Relaxed structures: B2AsSb

Films of B2AsSb with (11-20) faces were cut to different thicknesses. Each has the bulk's composition, and bare surfaces. Indices refer to the conventional cell of the ordered crystal (R3m). On the cubic axes of the simpler crystal in which As and Sb aren't told apart, (11-20) is of the type {110}. The in-plane lattice was held at the bulk's, and all atoms relaxed.

The (11-20) surface of B2AsSb (R3m), 3.5 Å film, relaxed in PBEsol (VASP):
8
Lattice="6.1521 0.0007 0 -2.0443 5.7914 0 0 0 14.7713" pbc="T T F"
Sb 3.236 2.065 6.192
As -0.855 4.947 6.532
B 5.02 3.04 7.146
B 2.864 0.083 7.155
B 6.042 0.145 7.625
B 1.842 2.979 7.616
As 0.167 2.052 8.239
Sb 2.213 4.961 8.579

The (11-20) surface of B2AsSb (R3m), 5.3 Å film, relaxed in PBEsol (VASP):
12
Lattice="6.1521 0.0007 0 -2.0443 5.7914 0 0 0 16.5427" pbc="T T F"
Sb 3.162 2.202 6.227
As -1.005 4.983 6.449
B 2.771 0.106 6.884
B 4.992 3.088 7.259
As 0.234 2.018 8.271
B 2.153 2.714 8.271
Sb 2.192 4.966 8.271
B -1.819 5.742 8.271
B 4.992 3.088 9.284
B 2.771 0.106 9.659
As -1.005 4.983 10.094
Sb 3.162 2.202 10.315

The (11-20) surface of B2AsSb (R3m), 7.1 Å film, relaxed in PBEsol (VASP):
16
Lattice="6.1521 0.0007 0 -2.0443 5.7914 0 0 0 18.314" pbc="T T F"
Sb 3.08 2.213 6.131
As -1.025 5.043 6.499
B 2.827 0.114 6.843
B 5.026 3.032 6.981
B 2.06 2.774 8.162
As 0.12 2.103 8.278
Sb 2.141 4.996 8.292
B -1.895 5.789 8.312
Sb 3.163 2.1 10.022
B -0.873 2.893 10.002
As -0.902 4.999 10.036
B 1.037 5.67 10.152
B 6.048 0.136 11.333
B 1.805 3.009 11.472
As -0.003 2.147 11.815
Sb 2.057 5.109 12.183

The (11-20) surface of B2AsSb (R3m), 8.9 Å film, relaxed in PBEsol (VASP):
20
Lattice="6.1521 0.0007 0 -2.0443 5.7914 0 0 0 20.0854" pbc="T T F"
Sb 3.055 2.235 6.145
As -1.05 5.05 6.492
B 2.797 0.124 6.81
B 5.006 3.045 7.001
B 2.057 2.793 8.195
Sb 2.131 5.012 8.226
As 0.112 2.109 8.301
B -1.905 5.786 8.325
Sb 3.141 2.118 10.043
B -0.867 2.9 10.043
As -0.943 5.035 10.043
B 0.997 5.694 10.043
As 0.112 2.109 11.785
B -1.905 5.786 11.76
B 2.057 2.793 11.891
Sb 2.131 5.012 11.859
B 5.006 3.045 13.084
B 2.797 0.124 13.276
As -1.05 5.05 13.593
Sb 3.055 2.235 13.941
